Relaxed structures: Co2CdSi

Films of Co2CdSi with (110) faces were cut to different thicknesses. Each has the bulk's composition, and bare surfaces. Indices refer to the conventional cell of the ordered crystal (P4/mmm). The in-plane lattice was held at the bulk's, and all atoms relaxed.

The (110) surface of Co2CdSi (P4/mmm), 3.9 Å film, relaxed in PBE (Quantum ESPRESSO):
8
Lattice="6.6321 0 0 0 3.9245 0 0 0 14.9642" pbc="T T F"
Cd 3.316 1.962 6.346
Si 0 1.962 6.396
Co 1.269 0 6.612
Co 5.363 0 6.612
Co 1.269 1.962 8.353
Co 5.363 1.962 8.353
Si 0 0 8.568
Cd 3.316 0 8.618

The (110) surface of Co2CdSi (P4/mmm), 5.9 Å film, relaxed in PBE (Quantum ESPRESSO):
12
Lattice="6.6321 0 0 0 3.9245 0 0 0 16.9283" pbc="T T F"
Cd 3.316 1.962 6.268
Si 0 1.962 6.497
Co 1.286 0 6.611
Co 5.346 0 6.611
Si 0 0 8.464
Cd 3.316 0 8.464
Co 1.329 1.962 8.464
Co 5.303 1.962 8.464
Co 1.286 0 10.318
Co 5.346 0 10.318
Si 0 1.962 10.431
Cd 3.316 1.962 10.66

The (110) surface of Co2CdSi (P4/mmm), 7.9 Å film, relaxed in PBE (Quantum ESPRESSO):
16
Lattice="6.6321 0 0 0 3.9245 0 0 0 18.8925" pbc="T T F"
Cd 3.316 1.962 6.221
Si 0 1.962 6.496
Co 1.27 0 6.606
Co 5.362 0 6.606
Cd 3.316 0 8.395
Si 0 0 8.499
Co 1.32 1.962 8.506
Co 5.312 1.962 8.506
Co 1.32 0 10.386
Co 5.312 0 10.386
Si 0 1.962 10.393
Cd 3.316 1.962 10.498
Co 1.27 1.962 12.286
Co 5.362 1.962 12.286
Si 0 0 12.397
Cd 3.316 0 12.671
